Relaxed structures: In3Al5N8

In In3Al5N8, one In atom in 6 (site 1 of 3) was replaced by Ti, Zn or Ge. All runs used one cell of 32 atoms, in which the atoms and the lattice relaxed.

In3Al5N8 (Pm), relaxed in r2SCAN:
{"group": "Pm", "cell": {"a": 5.684, "b": 3.253, "c": 10.571, "beta": 90.06}, "sites": [["Al", "1a", 0.1638, 0, 0.9972], ["Al", "1a", 0.1684, 0, 0.5045], ["Al", "1a", 0.8414, 0, 0.2405], ["Al", "1b", 0.331, 0.5, 0.7526], ["Al", "1b", 0.6641, 0.5, 0.0064], ["In", "1a", 0.8347, 0, 0.7589], ["In", "1b", 0.3277, 0.5, 0.2491], ["In", "1b", 0.6732, 0.5, 0.4947], ["N", "1a", 0.144, 0, 0.1726], ["N", "1a", 0.188, 0, 0.6885], ["N", "1a", 0.8284, 0, 0.9599], ["N", "1a", 0.871, 0, 0.4223], ["N", "1b", 0.3081, 0.5, 0.4514], ["N", "1b", 0.3307, 0.5, 0.9392], ["N", "1b", 0.638, 0.5, 0.6947], ["N", "1b", 0.6875, 0.5, 0.1875]]}

Ti substituting for In (site 1 of 3) in In3Al5N8 (Pm), 1 in 6, spin-polarized, relaxed in r2SCAN:
32
Lattice="0 -6.4703 0 5.6897 -3.2351 -0.0076 -0.0146 3.2351 10.4977" pbc="T T T"
Al 4.758 -6.48 0.008
Al 4.758 -3.226 0.008
N 0.97 -6.472 0.4
N 0.97 -3.233 0.4
N 3.806 -8.088 0.621
N 3.81 -4.853 0.605
In 0.926 -3.238 2.534
In 0.926 0.003 2.534
Al 3.803 -4.853 2.584
Al 3.802 -1.618 2.601
N 2.065 -4.853 3.205
N 2.056 -1.618 3.186
N 4.61 -6.462 3.277
N 4.61 -3.243 3.277
Al 4.718 -6.457 5.23
Al 4.718 -3.249 5.23
In 1.876 -4.853 5.324
In 1.862 -1.618 5.294
N 3.931 -1.618 5.76
N 3.927 -4.853 5.896
N 0.73 -3.233 6.052
N 0.73 -0.002 6.052
Ti 3.791 -4.853 7.941
In 3.821 -1.618 7.882
Al 0.894 -3.223 7.954
Al 0.894 -0.012 7.954
N 1.818 -4.853 8.483
N 1.779 -1.618 8.518
N 4.832 -6.391 8.639
N 4.832 -3.314 8.639
Al 1.898 -1.618 10.42
Al 1.901 1.618 10.413

Ti substituting for In (site 1 of 3) in In3Al5N8 (Pm), 1 in 6, spin-polarized, relaxed in PBEsol:
32
Lattice="0 -6.4855 0 5.6721 -3.2427 -0.0183 -0.0343 3.2427 10.5057" pbc="T T T"
Al 4.735 -6.5 0.005
Al 4.735 -3.228 0.005
N 0.961 -6.489 0.374
N 0.961 -3.239 0.374
N 3.796 -8.107 0.624
N 3.8 -4.864 0.588
In 0.912 -3.254 2.524
In 0.912 0.011 2.524
Al 3.794 -4.864 2.576
Al 3.792 -1.621 2.608
N 2.055 -4.864 3.206
N 2.031 -1.621 3.161
N 4.585 -6.471 3.284
N 4.585 -3.257 3.284
Al 4.706 -6.477 5.228
Al 4.706 -3.251 5.228
In 1.87 -4.864 5.323
In 1.833 -1.621 5.267
N 3.904 -1.621 5.744
N 3.927 -4.864 5.973
N 0.731 -3.248 6.067
N 0.731 0.005 6.067
Ti 3.774 -4.864 7.94
In 3.775 -1.621 7.854
Al 0.882 -3.229 7.962
Al 0.882 -0.013 7.962
N 1.84 -4.864 8.496
N 1.752 -1.621 8.526
N 4.761 -6.38 8.614
N 4.761 -3.348 8.614
Al 1.872 -1.621 10.427
Al 1.884 1.621 10.44

Zn substituting for In (site 1 of 3) in In3Al5N8 (Pm), 1 in 6, relaxed in r2SCAN:
32
Lattice="0 -6.4318 0 5.6752 -3.2159 -0.0149 -0.0276 3.2159 10.531" pbc="T T T"
Al 4.732 -6.452 -0.005
Al 4.732 -3.196 -0.005
N 0.962 -6.432 0.409
N 0.962 -3.215 0.409
N 3.79 -8.04 0.644
N 3.792 -4.824 0.614
In 0.919 -3.221 2.532
In 0.919 0.005 2.532
Al 3.792 -4.824 2.589
Al 3.792 -1.608 2.601
N 2.058 -4.824 3.231
N 2.049 -1.608 3.209
N 4.603 -6.427 3.282
N 4.603 -3.221 3.282
Al 4.705 -6.415 5.234
Al 4.705 -3.233 5.234
In 1.854 -1.608 5.313
In 1.896 -4.824 5.366
N 3.915 -1.608 5.774
N 3.933 -4.824 5.861
N 0.727 -3.218 6.076
N 0.727 0.002 6.076
Zn 3.762 -4.824 7.896
In 3.784 -1.608 7.901
Al 0.877 -3.213 7.991
Al 0.877 -0.003 7.991
N 1.79 -4.824 8.52
N 1.757 -1.608 8.55
N 4.801 -6.361 8.665
N 4.801 -3.286 8.665
Al 1.894 1.608 10.417
Al 1.878 -1.608 10.45

Zn substituting for In (site 1 of 3) in In3Al5N8 (Pm), 1 in 6, relaxed in PBEsol:
32
Lattice="0 -6.4366 0 5.6675 -3.2183 -0.0147 -0.0272 3.2183 10.5326" pbc="T T T"
Al 4.722 -6.456 -0.004
Al 4.722 -3.199 -0.004
N 0.96 -6.438 0.408
N 0.96 -3.217 0.408
N 3.782 -8.046 0.647
N 3.786 -4.827 0.616
In 0.916 -3.223 2.529
In 0.916 0.005 2.529
Al 3.788 -4.827 2.587
Al 3.788 -1.609 2.601
N 2.049 -4.827 3.232
N 2.039 -1.609 3.212
N 4.596 -6.432 3.283
N 4.596 -3.223 3.283
Al 4.699 -6.419 5.234
Al 4.699 -3.236 5.234
In 1.85 -1.609 5.313
In 1.893 -4.827 5.363
N 3.908 -1.609 5.776
N 3.926 -4.827 5.87
N 0.731 -3.222 6.077
N 0.731 0.003 6.077
Zn 3.756 -4.827 7.895
In 3.784 -1.609 7.9
Al 0.88 -3.216 7.994
Al 0.88 -0.003 7.994
N 1.798 -4.827 8.521
N 1.762 -1.609 8.552
N 4.79 -6.362 8.663
N 4.79 -3.293 8.663
Al 1.896 1.609 10.422
Al 1.88 -1.609 10.455

Ge substituting for In (site 1 of 3) in In3Al5N8 (Pm), 1 in 6, relaxed in r2SCAN:
32
Lattice="0 -6.4825 0 5.654 -3.2413 -0.0156 -0.0291 3.2413 10.5153" pbc="T T T"
Al 4.72 -6.505 0.003
Al 4.72 -3.219 0.003
N 0.962 -6.494 0.354
N 0.962 -3.23 0.354
N 3.795 -8.103 0.643
N 3.793 -4.862 0.584
In 0.903 -3.252 2.519
In 0.903 0.01 2.519
Al 3.779 -4.862 2.585
Al 3.779 -1.621 2.625
N 2.047 -4.862 3.203
N 2.023 -1.621 3.161
N 4.559 -6.463 3.311
N 4.559 -3.261 3.311
Al 4.686 -6.481 5.247
Al 4.686 -3.243 5.247
In 1.843 -4.862 5.315
In 1.824 -1.621 5.266
N 3.892 -1.621 5.767
N 3.894 -4.862 6.006
N 0.72 -3.242 6.088
N 0.72 0 6.088
Ge 3.791 -4.862 7.909
In 3.778 -1.621 7.875
Al 0.893 -3.212 7.968
Al 0.893 -0.029 7.968
N 1.909 -4.862 8.49
N 1.756 -1.621 8.536
N 4.733 -6.341 8.616
N 4.733 -3.382 8.616
Al 1.87 -1.621 10.434
Al 1.903 1.621 10.45

Ge substituting for In (site 1 of 3) in In3Al5N8 (Pm), 1 in 6, relaxed in PBEsol:
32
Lattice="0 -6.4883 0 5.6493 -3.2441 -0.0126 -0.0235 3.2441 10.5143" pbc="T T T"
Al 4.713 -6.509 0.009
Al 4.713 -3.224 0.009
N 0.962 -6.499 0.355
N 0.962 -3.233 0.355
N 3.79 -8.11 0.647
N 3.788 -4.866 0.589
In 0.902 -3.254 2.517
In 0.902 0.01 2.517
Al 3.778 -4.866 2.582
Al 3.778 -1.622 2.625
N 2.039 -4.866 3.205
N 2.016 -1.622 3.165
N 4.556 -6.468 3.309
N 4.556 -3.264 3.309
Al 4.685 -6.485 5.245
Al 4.685 -3.248 5.245
In 1.844 -4.866 5.313
In 1.824 -1.622 5.269
N 3.889 -1.622 5.767
N 3.892 -4.866 6.003
N 0.727 -3.245 6.086
N 0.727 0.001 6.086
Ge 3.791 -4.866 7.909
In 3.783 -1.622 7.874
Al 0.902 -3.219 7.972
Al 0.902 -0.026 7.972
N 1.915 -4.866 8.492
N 1.766 -1.622 8.538
N 4.732 -6.35 8.617
N 4.732 -3.383 8.617
Al 1.878 -1.622 10.439
Al 1.909 1.622 10.455
